Relaxed structures: CoFe

Films of CoFe with (110) faces were cut to different thicknesses. Each has the bulk's composition, and bare surfaces. The in-plane lattice was held at the bulk's, and all atoms relaxed.

The (110) surface of CoFe (Pm-3m), 10.0 Å film, spin-polarized, relaxed in PBE:
10
Lattice="2.8453 0 0 0 4.0238 0 0 0 21.0367" pbc="T T F"
Fe 0 2.012 6.474
Co 1.423 0 6.611
Fe 0 0 8.497
Co 1.423 2.012 8.505
Co 1.423 0 10.518
Fe 0 2.012 10.518
Fe 0 0 12.54
Co 1.423 2.012 12.532
Co 1.423 0 14.426
Fe 0 2.012 14.563
